Relaxed structures: AuGaAl

In AuGaAl, every Au atom was replaced by Cu, Zn, Ag or Pt. Each began in the structure of AuGaAl, and the atoms and the lattice relaxed within its symmetry.

PtGaAl (R-3m), held on the lattice of AuGaAl, relaxed in PBEsol (GPAW):
{"group": "R-3m", "cell": {"a": 4.27, "c": 20.922}, "sites": [["Al", "6c", 0, 0, 0.3747], ["Ga", "6c", 0, 0, 0.1245], ["Pt", "6c", 0, 0, 0.2516]]}
